Crystal record: MgHgSe10 (C2/m)

This crystal was derived from MgCdS10 (C2/m; itself made from CdCrO4 by substitution) by replacing Cd by Hg, then replacing S by Se.

How was it computed?
PBE+D3(BJ): plane-wave DFT (VASP), gave the structure

Computing times, on virtual CPUs of a shared server
Method | k-points | One run
PBE+D3(BJ) (VASP) | 6×6×5 | 2.9 min on 4 CPUs
One run is the wall time to compute the 12-atom cell from scratch, at fixed geometry with those k-points, plus any analysis of its bands, orbitals and charges, which differs between methods.

A machine-learned potential finds that this structure, once disturbed, distorts and gains at least 48 meV per atom. The density of states is a broadened average over interpolated bands, and can be 20% or more from the value at the Fermi level itself.

Where are the atoms?
Monoclinic, C2/m (No. 12), with a = 10.004 Å, b = 7.995 Å, c = 7.871 Å, β = 109.1°
Mg 2c (0, 0, 1/2)
Se 8j (0.3901, 0.289, 0.217), 4i (0.7061, 0, 0.105), 4i (0.2138, 0, 0.378), 4i (0.5684, 0, 0.387)
Hg 2a (0, 0, 0)

What does the calculation predict?
Property | PBE+D3(BJ)
Formation energy (eV/atom) | −0.034
Volume per atom (Å³) | 24.78
Density of states within 0.4 eV of E_F (states/eV per atom) | 0.40

It has no band gap in PBE+D3(BJ), and the states at the Fermi level are mainly Se p.